Relaxed structures: ZrWC2

In ZrWC2, every C atom was replaced by Si or Ge. Each began in the structure of ZrWC2, and the atoms and the lattice relaxed within its symmetry.

ZrWC2 (P-6m2), relaxed in r2SCAN:
{"group": "P-6m2", "cell": {"a": 3.113, "c": 5.431}, "sites": [["C", "2i", "2/3", "1/3", 0.2707], ["W", "1d", "1/3", "2/3", 0.5], ["Zr", "1a", 0, 0, 0]]}

ZrWC2 (P-6m2), relaxed in r2SCAN+rVV10:
{"group": "P-6m2", "cell": {"a": 3.107, "c": 5.423}, "sites": [["C", "2i", "2/3", "1/3", 0.2706], ["W", "1d", "1/3", "2/3", 0.5], ["Zr", "1a", 0, 0, 0]]}

ZrWSi2 (P-6m2), relaxed in r2SCAN:
{"group": "P-6m2", "cell": {"a": 3.897, "c": 5.27}, "sites": [["Si", "2i", "2/3", "1/3", 0.2811], ["W", "1d", "1/3", "2/3", 0.5], ["Zr", "1a", 0, 0, 0]]}

ZrWSi2 (P-6m2), relaxed in PBEsol:
{"group": "P-6m2", "cell": {"a": 3.881, "c": 5.214}, "sites": [["Si", "2i", "2/3", "1/3", 0.2782], ["W", "1d", "1/3", "2/3", 0.5], ["Zr", "1a", 0, 0, 0]]}

ZrWSi2 (P-6m2), relaxed in r2SCAN+rVV10:
{"group": "P-6m2", "cell": {"a": 3.89, "c": 5.252}, "sites": [["Si", "2i", "2/3", "1/3", 0.2806], ["W", "1d", "1/3", "2/3", 0.5], ["Zr", "1a", 0, 0, 0]]}

ZrWGe2 (P-6m2), unstable to distortion according to a learned potential, relaxed in r2SCAN:
{"group": "P-6m2", "cell": {"a": 3.937, "c": 5.517}, "sites": [["Ge", "2i", "2/3", "1/3", 0.2752], ["W", "1d", "1/3", "2/3", 0.5], ["Zr", "1a", 0, 0, 0]]}

ZrWGe2 (P-6m2), unstable to distortion according to a learned potential, relaxed in PBEsol:
{"group": "P-6m2", "cell": {"a": 3.918, "c": 5.456}, "sites": [["Ge", "2i", "2/3", "1/3", 0.2726], ["W", "1d", "1/3", "2/3", 0.5], ["Zr", "1a", 0, 0, 0]]}

ZrWGe2 (P-6m2), unstable to distortion according to a learned potential, relaxed in r2SCAN+rVV10:
{"group": "P-6m2", "cell": {"a": 3.927, "c": 5.498}, "sites": [["Ge", "2i", "2/3", "1/3", 0.2747], ["W", "1d", "1/3", "2/3", 0.5], ["Zr", "1a", 0, 0, 0]]}
